Relaxed structures: RhAsS

In RhAsS, a fraction x of the S atoms was replaced by Se. Every composition used one cell of 12 atoms with 4 of these sites, and the atoms and the lattice relaxed.

Rh4As4SeS3 (R3), relaxed in PBEsol:
{"group": "R3", "cell": {"a": 8.235, "c": 9.971}, "sites": [["As", "3a", 0, 0, 0.6274], ["As", "9b", 0.012, 0.755, 0.1228], ["Rh", "3a", 0, 0, 0.254], ["Rh", "9b", 0.0026, 0.4968, 0.2493], ["S", "9b", 0.0908, 0.4096, 0.0448], ["Se", "3a", 0, 0, 0.8676]]}

Rh4As4SeS3 (R3), relaxed in r2SCAN:
{"group": "R3", "cell": {"a": 8.299, "c": 10.076}, "sites": [["As", "3a", 0, 0, 0.6294], ["As", "9b", 0.0142, 0.7562, 0.1222], ["Rh", "3a", 0, 0, 0.2517], ["Rh", "9b", 0.0034, 0.4998, 0.2499], ["S", "9b", 0.0914, 0.4087, 0.0454], ["Se", "3a", 0, 0, 0.8665]]}

Rh2As2SeS (P21), relaxed in PBEsol:
{"group": "P2_1", "cell": {"a": 5.842, "b": 5.842, "c": 5.844, "beta": 90.82}, "sites": [["As", "2a", 0.1214, 0.3705, 0.373], ["As", "2a", 0.384, 0.1335, 0.8638], ["Rh", "2a", 0.0041, 0.7496, 0.2545], ["Rh", "2a", 0.4974, 0.2484, 0.2555], ["S", "2a", 0.3859, 0.865, 0.3647], ["Se", "2a", 0.1183, 0.633, 0.8682]]}

Rh2As2SeS (P21), relaxed in r2SCAN:
{"group": "P2_1", "cell": {"a": 5.891, "b": 5.892, "c": 5.893, "beta": 90.61}, "sites": [["As", "2a", 0.1194, 0.3689, 0.371], ["As", "2a", 0.3856, 0.1352, 0.8624], ["Rh", "2a", 0.0014, 0.7479, 0.2557], ["Rh", "2a", 0.4961, 0.2506, 0.2528], ["S", "2a", 0.387, 0.8635, 0.3634], ["Se", "2a", 0.1169, 0.6339, 0.867]]}

Rh4As4Se3S (R3), relaxed in PBEsol:
{"group": "R3", "cell": {"a": 8.291, "c": 10.257}, "sites": [["As", "3a", 0, 0, 0.8647], ["As", "9b", 0.087, 0.6721, 0.0438], ["Rh", "3a", 0, 0, 0.2529], ["Rh", "9b", 0.0034, 0.5049, 0.2497], ["S", "3a", 0, 0, 0.635], ["Se", "9b", 0.0089, 0.2546, 0.1223]]}

Rh4As4Se3S (R3), relaxed in r2SCAN:
{"group": "R3", "cell": {"a": 8.368, "c": 10.323}, "sites": [["As", "3a", 0, 0, 0.8632], ["As", "9b", 0.0881, 0.6745, 0.0443], ["Rh", "3a", 0, 0, 0.2544], ["Rh", "9b", 0.0015, 0.5052, 0.249], ["S", "3a", 0, 0, 0.6364], ["Se", "9b", 0.0106, 0.2554, 0.122]]}
